Computed properties of YScGaN3 (I4mm)

YScGaN3 was built from YScInN3 (I4mm; itself made from ScN by substitution) by replacing In by Ga.

How was it computed?
VASP relaxed the cell in PBEsol, with PBE PAW potentials (N, Sc_sv, Ga_d, Y_sv), a 520 eV cutoff, Gaussian smearing of 0.02 eV. That geometry also served for G0W0@PBE (VASP). A copy was also relaxed with the machine-learned potential MACE-MPA-0.

Computing times, on virtual CPUs of a shared server
Method | k-points | One run
PBEsol (VASP) | 8×8×8 | not given
r2SCAN (GPAW) | 8×8×8 | 11 min on 4 CPUs
G0W0@PBE (VASP) | 4×4×4 | not given
MACE-MPA-0 | n/a | under 1 s on 1 CPU
One run is the wall time to compute the 6-atom cell from scratch, at fixed geometry with those k-points, plus any analysis of its bands, orbitals and charges, which differs between methods.

A machine-learned potential finds that this structure, once disturbed, distorts and gains at least 48 meV per atom. The G0W0@PBE gap is rough, as its k-mesh is coarse.

Where are the atoms?
The crystal is tetragonal (I4mm). Its primitive cell in POSCAR format:
YScGaN3
1.0
0 -3.2094 0
-3.2094 0 0
1.6047 -1.6047 -7.0119
N Sc Y Ga
3 1 1 1
Direct
0.8375 0.1625 0.325
0.1509 0.8491 0.6982
0.4906 0.5094 0.0188
0.9981 0.0019 0.0038
0.673 0.327 0.6539
0.3499 0.6501 0.3003

Y has 6 N at 2.29 to 2.56 Å; Sc has 6 N at 2.14 to 2.27 Å; Ga has 5 N at 1.97 to 2.28 Å.

What is known of its stability?
At 0 K, PBEsol finds it unstable, with imaginary vibration at the zone centre (down to 171i cm⁻¹).

What does the calculation predict?
Band gap (eV): PBEsol gives 0.60, G0W0@PBE gives 1.33
Formation energy (eV/atom): PBEsol gives −1.255, MACE-MPA-0 gives −1.111
Volume per atom (Å³): PBEsol gives 12.04, MACE-MPA-0 gives 12.77
Highest TO phonon at Γ (cm⁻¹): PBEsol gives 599, MACE-MPA-0 gives 574

In PBEsol the gap is direct; the valence edge is mainly N p; the conduction edge is mainly Y d and Sc d.